Relaxed structures: LiMgIn2

Hydrostatic pressure was applied to LiMgIn2. The atoms and the lattice relaxed at each pressure.

LiMgIn2 (F-43m), unstable to distortion according to a learned potential, relaxed in PBEsol (Quantum ESPRESSO):
{"group": "F-43m", "cell": {"a": 7.051}, "sites": [["In", "4a", 0, 0, 0], ["In", "4c", 0.25, 0.25, 0.25], ["Li", "4b", 0, 0, 0.5], ["Mg", "4d", 0.25, 0.25, 0.75]]}

LiMgIn2 (F-43m), at 1.5 GPa, relaxed in PBEsol (Quantum ESPRESSO):
{"group": "F-43m", "cell": {"a": 6.965}, "sites": [["In", "4a", 0, 0, 0], ["In", "4c", 0.25, 0.25, 0.25], ["Li", "4b", 0, 0, 0.5], ["Mg", "4d", 0.25, 0.25, 0.75]]}

LiMgIn2 (F-43m), at 3 GPa, relaxed in PBEsol (Quantum ESPRESSO):
{"group": "F-43m", "cell": {"a": 6.892}, "sites": [["In", "4a", 0, 0, 0], ["In", "4c", 0.25, 0.25, 0.25], ["Li", "4b", 0, 0, 0.5], ["Mg", "4d", 0.25, 0.25, 0.75]]}

LiMgIn2 (F-43m), at 6 GPa, relaxed in PBEsol (Quantum ESPRESSO):
{"group": "F-43m", "cell": {"a": 6.773}, "sites": [["In", "4a", 0, 0, 0], ["In", "4c", 0.25, 0.25, 0.25], ["Li", "4b", 0, 0, 0.5], ["Mg", "4d", 0.25, 0.25, 0.75]]}
